Relaxed structures: SrNiH6

Films of SrNiH6 with (11-20) faces were cut to different thicknesses. Each has the bulk's composition, and bare surfaces. Indices refer to the conventional cell of the ordered crystal (R-3m). The in-plane lattice was held at the bulk's, and all atoms relaxed.

SrNiH6 (R-3m), relaxed in HSE06:
{"group": "R-3m", "cell": {"a": 4.702, "c": 11.829}, "sites": [["H", "18h", 0.0307, 0.5154, 0.0969], ["Ni", "3b", 0, 0, 0.5], ["Sr", "3a", 0, 0, 0]]}

SrNiH6 (R-3m), relaxed in r2SCAN+rVV10:
{"group": "R-3m", "cell": {"a": 4.666, "c": 11.693}, "sites": [["H", "18h", 0.0276, 0.5138, 0.0965], ["Ni", "3b", 0, 0, 0.5], ["Sr", "3a", 0, 0, 0]]}

The (11-20) surface of SrNiH6 (R-3m), 4.7 Å film, relaxed in HSE06:
16
Lattice="6.7103 -0.0719 0 -0.0676 4.7865 0 0 0 17.4906" pbc="T T F"
H 0.916 1.981 6.565
H 5.727 2.734 6.565
H 6.107 0.963 7.421
H 0.536 3.751 7.421
Ni -0.034 2.393 7.607
Sr 3.321 2.357 7.946
H 0.949 2.095 8.71
H 5.694 2.619 8.71
H 2.372 0.262 8.781
H 4.27 4.453 8.781
Sr 0 0 9.545
Ni 3.355 -0.036 9.884
H 3.925 1.322 10.069
H 2.718 3.393 10.069
H 2.405 0.376 10.926
H 4.237 4.338 10.926

The (11-20) surface of SrNiH6 (R-3m), 4.7 Å film, relaxed in PBEsol:
16
Lattice="6.5906 -0.0056 0 -0.0204 4.6688 0 0 0 17.4906" pbc="T T F"
H 0.937 1.909 6.591
H 5.633 2.755 6.591
H 6.047 0.953 7.409
H 0.523 3.71 7.409
Ni -0.01 2.334 7.645
Sr 3.285 2.332 7.916
H 2.304 0.243 8.734
H 4.266 4.421 8.734
H 0.981 2.089 8.757
H 5.589 2.574 8.757
Sr 0 0 9.575
Ni 3.295 -0.003 9.845
H 3.828 1.373 10.082
H 2.742 3.29 10.082
H 2.348 0.423 10.9
H 4.222 4.24 10.9

The (11-20) surface of SrNiH6 (R-3m), 4.7 Å film, relaxed in r2SCAN:
16
Lattice="6.6933 -0.0662 0 -0.0635 4.7717 0 0 0 17.4906" pbc="T T F"
H 0.913 1.95 6.571
H 5.717 2.756 6.571
H 6.073 0.969 7.429
H 0.556 3.736 7.429
Ni -0.032 2.386 7.614
Sr 3.315 2.353 7.93
H 0.949 2.086 8.712
H 5.681 2.62 8.712
H 2.366 0.267 8.779
H 4.263 4.439 8.779
Sr 0 0 9.56
Ni 3.347 -0.033 9.876
H 3.935 1.317 10.061
H 2.695 3.388 10.061
H 2.402 0.403 10.919
H 4.228 4.302 10.919

The (11-20) surface of SrNiH6 (R-3m), 4.7 Å film, relaxed in r2SCAN+rVV10:
16
Lattice="6.6495 -0.06 0 -0.059 4.7376 0 0 0 17.4906" pbc="T T F"
H 0.913 1.922 6.573
H 5.678 2.756 6.573
H 6.021 0.962 7.434
H 0.57 3.716 7.434
Ni -0.03 2.369 7.616
Sr 3.295 2.339 7.915
H 0.947 2.069 8.714
H 5.643 2.609 8.714
H 2.348 0.27 8.776
H 4.243 4.408 8.776
Sr 0 0 9.576
Ni 3.325 -0.03 9.875
H 3.924 1.317 10.056
H 2.666 3.361 10.056
H 2.382 0.417 10.917
H 4.208 4.26 10.917

The (11-20) surface of SrNiH6 (R-3m), 7.0 Å film, relaxed in HSE06:
24
Lattice="6.7103 -0.0719 0 -0.0676 4.7865 0 0 0 19.8174" pbc="T T F"
H 0.896 1.925 6.52
H 5.746 2.79 6.52
H 5.982 1 7.519
H 0.66 3.715 7.519
Ni -0.034 2.393 7.58
Sr 3.321 2.357 7.738
H 0.94 1.96 8.637
H 5.702 2.755 8.637
H 2.378 0.285 8.842
H 4.265 4.429 8.842
Sr 0 0 9.909
Ni 3.355 -0.036 9.909
H 3.932 1.325 9.909
H 2.711 3.389 9.909
H 2.378 0.285 10.975
H 4.265 4.429 10.975
H 0.94 1.96 11.18
H 5.702 2.755 11.18
Sr 3.321 2.357 12.079
Ni -0.034 2.393 12.237
H 5.982 1 12.299
H 0.66 3.715 12.299
H 0.896 1.925 13.298
H 5.746 2.79 13.298

The (11-20) surface of SrNiH6 (R-3m), 7.0 Å film, relaxed in PBEsol:
24
Lattice="6.5906 -0.0056 0 -0.0204 4.6688 0 0 0 19.8174" pbc="T T F"
H 0.901 1.844 6.541
H 5.67 2.819 6.541
H 5.889 0.997 7.525
H 0.682 3.666 7.525
Ni -0.01 2.334 7.617
Sr 3.285 2.332 7.746
H 0.976 1.932 8.683
H 5.594 2.731 8.683
H 2.305 0.33 8.839
H 4.266 4.333 8.839
Sr 0 0 9.909
Ni 3.295 -0.003 9.909
H 3.918 1.352 9.909
H 2.652 3.311 9.909
H 2.305 0.33 10.979
H 4.266 4.333 10.979
H 0.976 1.932 11.134
H 5.594 2.731 11.134
Sr 3.285 2.332 12.071
Ni -0.01 2.334 12.2
H 5.889 0.997 12.292
H 0.682 3.666 12.292
H 0.901 1.844 13.276
H 5.67 2.819 13.276

The (11-20) surface of SrNiH6 (R-3m), 7.0 Å film, relaxed in r2SCAN:
24
Lattice="6.6933 -0.0662 0 -0.0635 4.7717 0 0 0 19.8174" pbc="T T F"
H 0.891 1.901 6.524
H 5.739 2.805 6.524
H 5.962 1.001 7.52
H 0.668 3.705 7.52
Ni -0.032 2.386 7.586
Sr 3.315 2.353 7.736
H 0.94 1.958 8.643
H 5.69 2.748 8.643
H 2.367 0.291 8.844
H 4.263 4.414 8.844
Sr 0 0 9.909
Ni 3.347 -0.033 9.909
H 3.927 1.327 9.909
H 2.702 3.379 9.909
H 2.367 0.291 10.973
H 4.263 4.414 10.973
H 0.94 1.958 11.174
H 5.69 2.748 11.174
Sr 3.315 2.353 12.081
Ni -0.032 2.386 12.231
H 5.962 1.001 12.297
H 0.668 3.705 12.297
H 0.891 1.901 13.294
H 5.739 2.805 13.294

The (11-20) surface of SrNiH6 (R-3m), 7.0 Å film, relaxed in r2SCAN+rVV10:
24
Lattice="6.6495 -0.06 0 -0.059 4.7376 0 0 0 19.8174" pbc="T T F"
H 0.889 1.874 6.529
H 5.701 2.803 6.529
H 5.914 0.993 7.523
H 0.677 3.685 7.523
Ni -0.03 2.369 7.591
Sr 3.295 2.339 7.733
H 0.939 1.944 8.651
H 5.651 2.733 8.651
H 2.345 0.293 8.843
H 4.245 4.385 8.843
Sr 0 0 9.909
Ni 3.325 -0.03 9.909
H 3.907 1.329 9.909
H 2.684 3.348 9.909
H 2.345 0.293 10.974
H 4.245 4.385 10.974
H 0.939 1.944 11.167
H 5.651 2.733 11.167
Sr 3.295 2.339 12.085
Ni -0.03 2.369 12.226
H 5.914 0.993 12.294
H 0.677 3.685 12.294
H 0.889 1.874 13.289
H 5.701 2.803 13.289

The (11-20) surface of SrNiH6 (R-3m), 9.3 Å film, relaxed in HSE06:
32
Lattice="6.7103 -0.0719 0 -0.0676 4.7865 0 0 0 22.1441" pbc="T T F"
H 0.906 1.959 6.522
H 5.736 2.756 6.522
H 6.051 0.974 7.469
H 0.592 3.74 7.469
Ni -0.034 2.393 7.578
Sr 3.321 2.357 7.81
H 0.952 2.027 8.652
H 5.691 2.688 8.652
H 2.379 0.248 8.788
H 4.264 4.467 8.788
Sr 0 0 9.73
Ni 3.355 -0.036 9.88
H 3.893 1.34 9.982
H 2.749 3.374 9.982
H 2.377 0.308 10.925
H 4.266 4.407 10.925
H 0.945 2.049 11.219
H 5.698 2.665 11.219
H 6.138 0.945 12.162
H 0.504 3.769 12.162
Ni -0.034 2.393 12.264
Sr 3.321 2.357 12.414
H 0.943 2.11 13.356
H 5.7 2.605 13.356
H 2.37 0.331 13.492
H 4.273 4.384 13.492
Sr 0 0 14.334
Ni 3.355 -0.036 14.566
H 3.981 1.311 14.676
H 2.662 3.404 14.676
H 2.415 0.398 15.622
H 4.228 4.316 15.622

The (11-20) surface of SrNiH6 (R-3m), 9.3 Å film, relaxed in PBEsol:
32
Lattice="6.5906 -0.0056 0 -0.0204 4.6688 0 0 0 22.1441" pbc="T T F"
H 0.915 1.872 6.568
H 5.655 2.791 6.568
H 5.96 0.972 7.487
H 0.61 3.691 7.487
Ni -0.01 2.334 7.637
Sr 3.285 2.332 7.822
H 0.982 2.006 8.723
H 5.588 2.657 8.723
H 2.312 0.272 8.785
H 4.258 4.391 8.785
Sr 0 0 9.766
Ni 3.295 -0.003 9.886
H 3.867 1.372 10.001
H 2.703 3.291 10.001
H 2.309 0.358 10.942
H 4.261 4.305 10.942
H 0.976 1.974 11.202
H 5.594 2.69 11.202
H 6.009 0.954 12.143
H 0.561 3.709 12.143
Ni -0.01 2.334 12.258
Sr 3.285 2.332 12.378
H 2.303 0.325 13.421
H 0.973 2.059 13.359
H 5.597 2.604 13.359
H 4.267 4.338 13.421
Sr 0 0 14.322
Ni 3.295 -0.003 14.508
H 3.915 1.354 14.657
H 2.655 3.31 14.657
H 2.37 0.46 15.577
H 4.2 4.204 15.577

The (11-20) surface of SrNiH6 (R-3m), 9.3 Å film, relaxed in r2SCAN:
32
Lattice="6.6933 -0.0662 0 -0.0635 4.7717 0 0 0 22.1441" pbc="T T F"
H 0.901 1.928 6.532
H 5.729 2.777 6.532
H 6.021 0.979 7.477
H 0.609 3.726 7.477
Ni -0.032 2.386 7.589
Sr 3.315 2.353 7.806
H 0.95 2.019 8.662
H 5.68 2.686 8.662
H 2.37 0.252 8.794
H 4.26 4.453 8.794
Sr 0 0 9.744
Ni 3.347 -0.033 9.883
H 3.891 1.341 9.983
H 2.739 3.365 9.983
H 2.367 0.315 10.929
H 4.263 4.391 10.929
H 0.948 2.038 11.215
H 5.682 2.667 11.215
H 6.117 0.946 12.161
H 0.512 3.76 12.161
Ni -0.032 2.386 12.261
Sr 3.315 2.353 12.4
H 0.945 2.1 13.35
H 5.685 2.605 13.35
H 2.365 0.334 13.483
H 4.265 4.372 13.483
Sr 0 0 14.338
Ni 3.347 -0.033 14.555
H 3.987 1.307 14.667
H 2.642 3.398 14.667
H 2.414 0.424 15.612
H 4.216 4.281 15.612

The (11-20) surface of SrNiH6 (R-3m), 9.3 Å film, relaxed in r2SCAN+rVV10:
32
Lattice="6.6495 -0.06 0 -0.059 4.7376 0 0 0 22.1441" pbc="T T F"
H 0.899 1.898 6.541
H 5.692 2.779 6.541
H 5.966 0.974 7.488
H 0.625 3.704 7.488
Ni -0.03 2.369 7.598
Sr 3.295 2.339 7.803
H 0.948 2.001 8.672
H 5.642 2.676 8.672
H 2.349 0.255 8.802
H 4.241 4.423 8.802
Sr 0 0 9.762
Ni 3.325 -0.03 9.892
H 3.873 1.344 9.985
H 2.718 3.334 9.985
H 2.346 0.315 10.941
H 4.245 4.363 10.941
H 0.95 2.024 11.203
H 5.641 2.654 11.203
H 6.072 0.935 12.159
H 0.518 3.742 12.159
Ni -0.03 2.369 12.252
Sr 3.295 2.339 12.382
H 0.946 2.084 13.342
H 5.644 2.594 13.342
H 2.347 0.337 13.472
H 4.244 4.34 13.472
Sr 0 0 14.341
Ni 3.325 -0.03 14.546
H 3.979 1.305 14.656
H 2.611 3.373 14.656
H 2.397 0.441 15.603
H 4.194 4.237 15.603

The (11-20) surface of SrNiH6 (R-3m), 11.6 Å film, relaxed in HSE06:
40
Lattice="6.7103 -0.0719 0 -0.0676 4.7865 0 0 0 24.4709" pbc="T T F"
H 0.903 1.947 6.504
H 5.739 2.768 6.504
H 6.026 0.982 7.475
H 0.617 3.732 7.475
Ni -0.034 2.393 7.563
Sr 3.321 2.357 7.755
H 0.948 2.001 8.629
H 5.695 2.714 8.629
H 2.379 0.258 8.78
H 4.264 4.457 8.78
Sr 0 0 9.787
Ni 3.355 -0.036 9.862
H 3.903 1.337 9.923
H 2.74 3.378 9.923
H 2.374 0.295 10.915
H 4.269 4.419 10.915
H 0.94 2.045 11.171
H 5.703 2.67 11.171
H 6.113 0.946 12.235
Ni -0.034 2.393 12.235
Sr 3.321 2.357 12.235
H 0.529 3.769 12.235
H 0.94 2.045 13.3
H 5.703 2.67 13.3
H 2.374 0.295 13.556
H 4.269 4.419 13.556
H 3.903 1.337 14.548
H 2.74 3.378 14.548
Ni 3.355 -0.036 14.609
Sr 0 0 14.684
H 2.379 0.258 15.691
H 4.264 4.457 15.691
H 0.948 2.001 15.842
H 5.695 2.714 15.842
Sr 3.321 2.357 16.716
Ni -0.034 2.393 16.908
H 6.026 0.982 16.995
H 0.617 3.732 16.995
H 0.903 1.947 17.967
H 5.739 2.768 17.967

The (11-20) surface of SrNiH6 (R-3m), 11.6 Å film, relaxed in PBEsol:
40
Lattice="6.5906 -0.0056 0 -0.0204 4.6688 0 0 0 24.4709" pbc="T T F"
H 0.908 1.86 6.556
H 5.662 2.803 6.556
H 5.93 0.982 7.506
H 0.64 3.681 7.506
Ni -0.01 2.334 7.629
Sr 3.285 2.332 7.785
H 0.98 1.975 8.706
H 5.59 2.688 8.706
H 2.309 0.292 8.796
H 4.261 4.372 8.796
Sr 0 0 9.826
Ni 3.295 -0.003 9.884
H 3.884 1.366 9.953
H 2.686 3.297 9.953
H 2.306 0.345 10.946
H 4.264 4.319 10.946
H 0.967 1.992 11.156
H 5.603 2.671 11.156
H 5.999 0.948 12.235
Ni -0.01 2.334 12.235
Sr 3.285 2.332 12.235
H 0.571 3.715 12.235
H 0.967 1.992 13.315
H 5.603 2.671 13.315
H 2.306 0.345 13.525
H 4.264 4.319 13.525
H 3.884 1.366 14.518
H 2.686 3.297 14.518
Sr 0 0 14.645
Ni 3.295 -0.003 14.586
H 2.309 0.292 15.675
H 4.261 4.372 15.675
H 0.98 1.975 15.765
H 5.59 2.688 15.765
Sr 3.285 2.332 16.686
Ni -0.01 2.334 16.842
H 5.93 0.982 16.965
H 0.64 3.681 16.965
H 0.908 1.86 17.915
H 5.662 2.803 17.915

The (11-20) surface of SrNiH6 (R-3m), 11.6 Å film, relaxed in r2SCAN:
40
Lattice="6.6933 -0.0662 0 -0.0635 4.7717 0 0 0 24.4709" pbc="T T F"
H 0.898 1.92 6.514
H 5.732 2.785 6.514
H 6.001 0.986 7.483
H 0.629 3.72 7.483
Ni -0.032 2.386 7.574
Sr 3.315 2.353 7.755
H 0.947 1.995 8.639
H 5.683 2.71 8.639
H 2.368 0.262 8.788
H 4.261 4.443 8.788
Sr 0 0 9.798
Ni 3.347 -0.033 9.868
H 3.898 1.338 9.928
H 2.732 3.367 9.928
H 2.364 0.3 10.921
H 4.266 4.406 10.921
H 0.941 2.04 11.17
H 5.688 2.665 11.17
H 6.1 0.943 12.235
Ni -0.032 2.386 12.235
Sr 3.315 2.353 12.235
H 0.53 3.762 12.235
H 0.941 2.04 13.301
H 5.688 2.665 13.301
H 2.364 0.3 13.55
H 4.266 4.406 13.55
H 3.898 1.338 14.543
H 2.732 3.367 14.543
Ni 3.347 -0.033 14.603
Sr 0 0 14.673
H 2.368 0.262 15.682
H 4.261 4.443 15.682
H 0.947 1.995 15.832
H 5.683 2.71 15.832
Sr 3.315 2.353 16.716
Ni -0.032 2.386 16.897
H 6.001 0.986 16.988
H 0.629 3.72 16.988
H 0.898 1.92 17.957
H 5.732 2.785 17.957

The (11-20) surface of SrNiH6 (R-3m), 11.6 Å film, relaxed in r2SCAN+rVV10:
40
Lattice="6.6495 -0.06 0 -0.059 4.7376 0 0 0 24.4709" pbc="T T F"
H 0.896 1.89 6.532
H 5.695 2.787 6.532
H 5.948 0.98 7.5
H 0.643 3.698 7.5
Ni -0.03 2.369 7.591
Sr 3.295 2.339 7.762
H 0.946 1.98 8.659
H 5.645 2.698 8.659
H 2.348 0.265 8.802
H 4.243 4.413 8.802
Sr 0 0 9.817
Ni 3.325 -0.03 9.883
H 3.879 1.341 9.939
H 2.712 3.336 9.939
H 2.343 0.3 10.939
H 4.247 4.378 10.939
H 0.943 2.028 11.168
H 5.647 2.649 11.168
H 6.058 0.932 12.235
Sr 3.295 2.339 12.235
Ni -0.03 2.369 12.235
H 0.533 3.745 12.235
H 0.943 2.028 13.303
H 5.647 2.649 13.303
H 2.343 0.3 13.532
H 4.247 4.378 13.532
H 3.879 1.341 14.532
H 2.712 3.336 14.532
Ni 3.325 -0.03 14.588
Sr 0 0 14.654
H 2.348 0.265 15.669
H 4.243 4.413 15.669
H 0.946 1.98 15.812
H 5.645 2.698 15.812
Sr 3.295 2.339 16.709
Ni -0.03 2.369 16.88
H 5.948 0.98 16.971
H 0.643 3.698 16.971
H 0.896 1.89 17.939
H 5.695 2.787 17.939
